Relaxed structures: Ag3AsO4

In Ag3AsO4, one Ag atom in 12 was replaced by Zn or Pt. All runs used one cell of 32 atoms, in which the atoms and the lattice relaxed.

Zn substituting for Ag in Ag3AsO4 (P-43n), 1 in 12, relaxed in r2SCAN:
{"group": "I-4", "cell": {"a": 8.422, "c": 12.934}, "sites": [["Ag", "2a", 0, 0, 0], ["Ag", "4e", 0, 0, 0.2188], ["Ag", "8g", 0.1114, 0.3609, 0.1216], ["Ag", "8g", 0.1238, 0.6415, 0.8729], ["As", "8g", 0.2243, 0.2349, 0.3742], ["O", "8g", 0.0564, 0.2481, 0.3017], ["O", "8g", 0.0641, 0.7892, 0.5541], ["O", "8g", 0.1065, 0.7426, 0.0435], ["O", "8g", 0.1132, 0.2713, 0.7968], ["Zn", "2b", 0, 0, 0.5]]}

Zn substituting for Ag in Ag3AsO4 (P-43n), 1 in 12, relaxed in PBEsol:
{"group": "I-4", "cell": {"a": 8.293, "c": 13.052}, "sites": [["Ag", "2a", 0, 0, 0], ["Ag", "4e", 0, 0, 0.213], ["Ag", "8g", 0.1041, 0.3606, 0.1244], ["Ag", "8g", 0.1212, 0.6558, 0.874], ["As", "8g", 0.2224, 0.2299, 0.3733], ["O", "8g", 0.0461, 0.2429, 0.3049], ["O", "8g", 0.0544, 0.7853, 0.5563], ["O", "8g", 0.1073, 0.7431, 0.044], ["O", "8g", 0.1158, 0.2731, 0.792], ["Zn", "2b", 0, 0, 0.5]]}

Zn substituting for Ag in Ag3AsO4 (P-43n), 1 in 12, relaxed in r2SCAN+rVV10:
{"group": "I-4", "cell": {"a": 8.375, "c": 12.827}, "sites": [["Ag", "2a", 0, 0, 0], ["Ag", "4e", 0, 0, 0.2186], ["Ag", "8g", 0.1127, 0.3607, 0.1197], ["Ag", "8g", 0.1215, 0.6414, 0.8741], ["As", "8g", 0.2245, 0.2347, 0.3733], ["O", "8g", 0.055, 0.248, 0.3011], ["O", "8g", 0.0636, 0.7881, 0.5538], ["O", "8g", 0.1062, 0.7441, 0.0437], ["O", "8g", 0.1129, 0.2713, 0.7947], ["Zn", "2b", 0, 0, 0.5]]}

Zn substituting for Ag in Ag3AsO4 (P-43n), 1 in 12, relaxed in HSE06:
{"group": "I-4", "cell": {"a": 8.52, "c": 12.982}, "sites": [["Ag", "2a", 0, 0, 0], ["Ag", "4e", 0, 0, 0.2261], ["Ag", "8g", 0.1122, 0.3627, 0.1234], ["Ag", "8g", 0.126, 0.6343, 0.8713], ["As", "8g", 0.2257, 0.2377, 0.3759], ["O", "8g", 0.0626, 0.2504, 0.3016], ["O", "8g", 0.0692, 0.7916, 0.5537], ["O", "8g", 0.1053, 0.7407, 0.0434], ["O", "8g", 0.1118, 0.2702, 0.8014], ["Zn", "2b", 0, 0, 0.5]]}

Pt substituting for Ag in Ag3AsO4 (P-43n), 1 in 12, relaxed in r2SCAN:
{"group": "I-4", "cell": {"a": 8.695, "c": 12.185}, "sites": [["Ag", "2a", 0, 0, 0], ["Ag", "4e", 0, 0, 0.2495], ["Ag", "8g", 0.1093, 0.3735, 0.8662], ["Ag", "8g", 0.1267, 0.3516, 0.3667], ["As", "8g", 0.2358, 0.2407, 0.6126], ["O", "8g", 0.0816, 0.2396, 0.699], ["O", "8g", 0.0909, 0.7831, 0.4828], ["O", "8g", 0.0936, 0.7422, 0.9618], ["O", "8g", 0.1007, 0.2825, 0.1856], ["Pt", "2b", 0, 0, 0.5]]}

Pt substituting for Ag in Ag3AsO4 (P-43n), 1 in 12, relaxed in PBEsol:
{"group": "I-4", "cell": {"a": 8.652, "c": 12.073}, "sites": [["Ag", "2a", 0, 0, 0], ["Ag", "4e", 0, 0, 0.2538], ["Ag", "8g", 0.1073, 0.375, 0.8669], ["Ag", "8g", 0.1376, 0.3484, 0.367], ["As", "8g", 0.2357, 0.239, 0.6139], ["O", "8g", 0.0777, 0.2394, 0.7009], ["O", "8g", 0.0869, 0.782, 0.4835], ["O", "8g", 0.0928, 0.7433, 0.9624], ["O", "8g", 0.0996, 0.2836, 0.1894], ["Pt", "2b", 0, 0, 0.5]]}

Pt substituting for Ag in Ag3AsO4 (P-43n), 1 in 12, relaxed in r2SCAN+rVV10:
{"group": "I-4", "cell": {"a": 8.613, "c": 12.149}, "sites": [["Ag", "2a", 0, 0, 0], ["Ag", "4e", 0, 0, 0.2474], ["Ag", "8g", 0.1094, 0.3717, 0.8652], ["Ag", "8g", 0.1218, 0.3492, 0.3647], ["As", "8g", 0.2373, 0.2426, 0.6112], ["O", "8g", 0.0824, 0.2403, 0.6982], ["O", "8g", 0.089, 0.7802, 0.4826], ["O", "8g", 0.092, 0.7404, 0.9653], ["O", "8g", 0.0967, 0.2756, 0.1843], ["Pt", "2b", 0, 0, 0.5]]}

Pt substituting for Ag in Ag3AsO4 (P-43n), 1 in 12, relaxed in HSE06:
{"group": "I-4", "cell": {"a": 8.836, "c": 12.217}, "sites": [["Ag", "2a", 0, 0, 0], ["Ag", "4e", 0, 0, 0.2537], ["Ag", "8g", 0.1104, 0.3733, 0.8676], ["Ag", "8g", 0.1309, 0.3634, 0.3688], ["As", "8g", 0.2299, 0.2387, 0.6133], ["O", "8g", 0.0785, 0.2384, 0.699], ["O", "8g", 0.0957, 0.7428, 0.9565], ["O", "8g", 0.0982, 0.7922, 0.4849], ["O", "8g", 0.1122, 0.2939, 0.1862], ["Pt", "2b", 0, 0, 0.5]]}
